Orthorhombic KPbVO4 from first principles

The starting structure is Materials Project mp-541508.

VASP relaxed the atoms and the lattice in PBE+U, with PBE PAW potentials (O, K_sv, V_pv, Pb_d), a 520 eV cutoff, Gaussian smearing of 0.05 eV, U = 3.25 eV on V d and 3×4×2 k-points along the computed cell's own vectors. r2SCAN was run once at that geometry, with no U, from the same starting spins. The spins are collinear and spin–orbit coupling is left out, so no moment has an orbital part. An atom's moment is the part within a sphere round it, so the atoms' moments needn't add up to the cell's.

Computing times, on virtual CPUs of a shared Intel Xeon server
Method | k-points | Work | Runs | Total CPU time
PBE+U (VASP) | 3×4×2 | 1 cell of 28 atoms, relaxed | 4 | 3.1 h
r2SCAN (VASP) | 3×4×2 | 1 cell of 28 atoms, fixed geometry | 1 | 85 min
A total includes any relaxation, mostly from another method's geometry, and further runs for band edges, spin states, other properties or references, whose cells and meshes can differ.

The PBE+U formation energy is against the pure elements, each relaxed by the same method but with no U on V. It includes the fitted corrections of Wang et al. (2021) that the Materials Project uses: −0.687 eV for each O and −1.700 eV for each V. In a test on known compounds, such values lay typically 0.05 eV per atom from measured enthalpies, and over 0.18 in one case of ten. It doesn't show whether the crystal is stable against other compounds.

Net spin moment of the 28-atom cell: PBE+U gives 0.00 μB, r2SCAN gives 0.00 μB
Formation energy: PBE+U gives −2.197 eV/atom
Volume: PBE+U gives 17.30 Å³ per atom

In PBE+U the state given has no atom with a moment of 0.1 μB or more, and a gap at the computed k-points. Its spins started with sizes of 3 μB on V. The crystal was first relaxed from a start with parallel spins, and two other patterns of signs were then tried at that geometry. Both ended with much the same moments as the first. An order that wasn't tried may lie lower. The relaxation kept the symmetry of the atoms and their starting spins. Any distortions of under 0.02 Å were then averaged out.

The crystal is orthorhombic, Pnma (No. 62), with a = 7.906 Å, b = 5.877 Å, c = 10.426 Å. These and the sites are of the conventional cell, and the computed one has 28 atoms.

Element | Site | Position | Spin moment in PBE+U (μB) | Spin moment in r2SCAN (μB)
O | 4c | 0.0372, 1/4, 0.3801 | 0.00 | 0.00
O | 4c | 0.2345, 3/4, 0.0932 | 0.00 | 0.00
O | 8d | 0.3447, 0.0061, 0.3628 | 0.00 | 0.00
K | 4c | 0.1859, 1/4, 0.0942 | 0.00 | 0.00
V | 4c | 0.2455, 1/4, 0.4231 | 0.00 | 0.00
Pb | 4c | 0.0189, 1/4, 0.7260 | 0.00 | 0.00